Relaxed structures: Y3InN4

In Y3InN4, one In atom in 4 was replaced by Ga, Sn or Pb. All runs used one cell of 32 atoms, in which the atoms and the lattice relaxed.

Y3InN4 (I4/mmm), relaxed in r2SCAN:
{"group": "I4/mmm", "cell": {"a": 4.856, "c": 9.653}, "sites": [["In", "2a", 0, 0, 0], ["N", "4c", 0, 0.5, 0], ["N", "4e", 0, 0, 0.2526], ["Y", "2b", 0, 0, 0.5], ["Y", "4d", 0, 0.5, 0.25]]}

Ga substituting for In in Y3InN4 (I4/mmm), 1 in 4, relaxed in r2SCAN:
32
Lattice="4.8586 -4.8586 0 -4.8648 -4.8648 0.0136 -4.8482 0.0104 -9.6183" pbc="T T T"
In -4.779 -4.779 -9.605
N -2.427 -2.427 -7.251
Y -4.858 -7.318 -7.221
N -2.427 -7.285 -7.236
Y -7.317 -4.858 -7.221
N -4.895 -4.895 -7.191
Y -2.389 -4.855 -7.23
Y -4.855 -2.39 -7.23
N -0.007 -4.866 -7.085
In -2.43 -7.289 -4.811
Y -4.859 -4.859 -4.838
N -2.453 -4.859 -4.795
Y 0.016 -4.843 -4.805
N -4.859 -2.453 -4.795
In -2.421 -2.421 -4.813
N 0.002 -2.419 -4.792
N -2.419 0.002 -4.792
N -2.432 -7.29 -2.374
Y 0.003 -7.257 -2.424
Y -2.399 -4.856 -2.424
N -0.024 -4.883 -2.39
Y 2.446 -4.851 -2.385
N -2.419 -2.419 -2.384
Y 0.008 -2.412 -2.385
N -4.855 -4.855 -2.299
Ga -4.578 -4.579 -0.277
N -0.023 -7.492 -0.009
N -2.633 -4.882 -0.009
N 2.303 -4.888 0.001
N -0.029 -2.555 0.001
Y -2.378 -2.378 0.001
Y 2.409 -2.45 -0.007

Ga substituting for In in Y3InN4 (I4/mmm), 1 in 4, relaxed in PBEsol:
32
Lattice="4.8225 -4.8225 0 -4.8253 -4.8253 0.0098 -4.8141 0.0083 -9.5654" pbc="T T T"
In -4.752 -4.753 -9.559
Y -4.819 -7.255 -7.184
N -2.406 -7.228 -7.214
Y -7.255 -4.819 -7.184
Y -2.374 -4.817 -7.193
Y -4.817 -2.374 -7.193
N -2.407 -2.407 -7.225
N -4.852 -4.852 -7.141
N -0.006 -4.829 -7.055
In -2.409 -7.231 -4.786
Y -4.819 -4.819 -4.805
N -2.431 -4.821 -4.771
Y 0.014 -4.808 -4.779
N 2.418 -4.82 -4.768
N -4.821 -2.431 -4.771
In -2.403 -2.403 -4.789
N 0.002 -2.404 -4.768
N -2.41 -7.232 -2.35
Y 0.006 -7.208 -2.407
Y -2.385 -4.817 -2.407
N -0.021 -4.843 -2.394
Y 2.428 -4.814 -2.376
N -2.401 -2.401 -2.357
Y 0.008 -2.395 -2.376
N -4.819 -4.819 -2.312
Ga -4.584 -4.585 -0.242
N -0.02 -7.428 -0.009
N -2.605 -4.843 -0.009
N 2.309 -4.847 -0.002
N -0.024 -2.513 -0.002
Y -2.367 -2.368 -0.002
Y 2.397 -2.426 -0.009

Sn substituting for In in Y3InN4 (I4/mmm), 1 in 4, relaxed in r2SCAN:
{"group": "I4/mmm", "cell": {"a": 6.865, "c": 19.406}, "sites": [["In", "2b", 0, 0, 0.5], ["In", "4d", 0, 0.5, 0.25], ["N", "4e", 0, 0, 0.1277], ["N", "4e", 0, 0, 0.372], ["N", "8f", 0.25, 0.25, 0.25], ["N", "8g", 0, 0.5, 0.1233], ["N", "8h", 0.2453, 0.2453, 0], ["Sn", "2a", 0, 0, 0], ["Y", "4c", 0, 0.5, 0], ["Y", "4e", 0, 0, 0.2501], ["Y", "16m", 0.2497, 0.2497, 0.3742]]}

Sn substituting for In in Y3InN4 (I4/mmm), 1 in 4, relaxed in PBEsol:
{"group": "I4/mmm", "cell": {"a": 6.819, "c": 19.279}, "sites": [["In", "2b", 0, 0, 0.5], ["In", "4d", 0, 0.5, 0.25], ["N", "4e", 0, 0, 0.1279], ["N", "4e", 0, 0, 0.3716], ["N", "8f", 0.25, 0.25, 0.25], ["N", "8g", 0, 0.5, 0.1224], ["N", "8h", 0.2449, 0.2449, 0], ["Sn", "2a", 0, 0, 0], ["Y", "4c", 0, 0.5, 0], ["Y", "4e", 0, 0, 0.25], ["Y", "16m", 0.2497, 0.2497, 0.3743]]}

Pb substituting for In in Y3InN4 (I4/mmm), 1 in 4, relaxed in r2SCAN:
{"group": "I4/mmm", "cell": {"a": 6.874, "c": 19.55}, "sites": [["In", "2b", 0, 0, 0.5], ["In", "4d", 0, 0.5, 0.25], ["N", "4e", 0, 0, 0.1315], ["N", "4e", 0, 0, 0.3712], ["N", "8f", 0.25, 0.25, 0.25], ["N", "8g", 0, 0.5, 0.1231], ["N", "8h", 0.2424, 0.2424, 0.5], ["Pb", "2a", 0, 0, 0], ["Y", "4c", 0, 0.5, 0], ["Y", "4e", 0, 0, 0.2504], ["Y", "16m", 0.2492, 0.2492, 0.3737]]}

Pb substituting for In in Y3InN4 (I4/mmm), 1 in 4, relaxed in PBEsol:
{"group": "I4/mmm", "cell": {"a": 6.826, "c": 19.436}, "sites": [["In", "2b", 0, 0, 0.5], ["In", "4d", 0, 0.5, 0.25], ["N", "4e", 0, 0, 0.1319], ["N", "4e", 0, 0, 0.3706], ["N", "8f", 0.25, 0.25, 0.25], ["N", "8g", 0, 0.5, 0.1223], ["N", "8h", 0.2431, 0.2431, 0.5], ["Pb", "2a", 0, 0, 0], ["Y", "4c", 0, 0.5, 0], ["Y", "4e", 0, 0, 0.2505], ["Y", "16m", 0.2493, 0.2493, 0.3738]]}
